Orthorhombic TiRuO4 from first principles

The starting structure is that of RuO2 (P4_2/mnm), with 1/2 of the Ru replaced by Ti in one ordered arrangement.

The geometry is from PBEsol (Quantum ESPRESSO, 40 Ry cutoff) under symmetry constraints. Values from the machine-learned potential MACE-MPA-0 follow a separate relaxation.

Computing times, on virtual CPUs of a shared server
Method | k-points | One run
PBEsol (Quantum ESPRESSO) | 11×4×7 | 2.7 min on 16 CPUs
MACE-MPA-0 | n/a | under 1 s on 1 CPU
One run is the wall time to compute the 12-atom cell from scratch, at fixed geometry with those k-points, plus any analysis of its bands, orbitals and charges, which differs between methods.

The density of states is a broadened average over interpolated bands, and can be 20% or more from the value at the Fermi level itself. The orbitals' densities at the program's own Fermi level add up to more than the PBEsol density of states. Two such values in three are over 10% too low, and some by half. PBEsol often misses the gap of magnetic compounds like this one. The spins were started parallel, and another order may lie lower.

data_TiRuO4
_symmetry_space_group_name_H-M 'Pmn21'
_symmetry_Int_Tables_number 31
_cell_length_a 3.01
_cell_length_b 9.06
_cell_length_c 4.563
_cell_angle_alpha 90
_cell_angle_beta 90
_cell_angle_gamma 90
loop_
_atom_site_label
_atom_site_fract_x
_atom_site_fract_y
_atom_site_fract_z
O1 0 0.2225 0.3082
O2 0 0.5284 0.6935
O3 0 0.7262 0.3083
O4 0 0.0244 0.6938
Ti1 0 0.3752 0.9991
Ru1 0 0.8798 0.9971

Property | PBEsol | MACE-MPA-0
Formation energy (eV/atom) | −2.091 | −2.116
Spin moment per atom (μB) | 0.01 | n/a
Volume per atom (Å³) | 10.37 | 10.89
Density of states within 0.4 eV of E_F (states/eV per atom) | 0.43 | n/a

It has no band gap in PBEsol, and the states at the Fermi level are mainly Ru d and O p.

At 0 K, MACE-MPA-0 finds it unstable, with imaginary vibration at the zone centre (down to 121i cm⁻¹).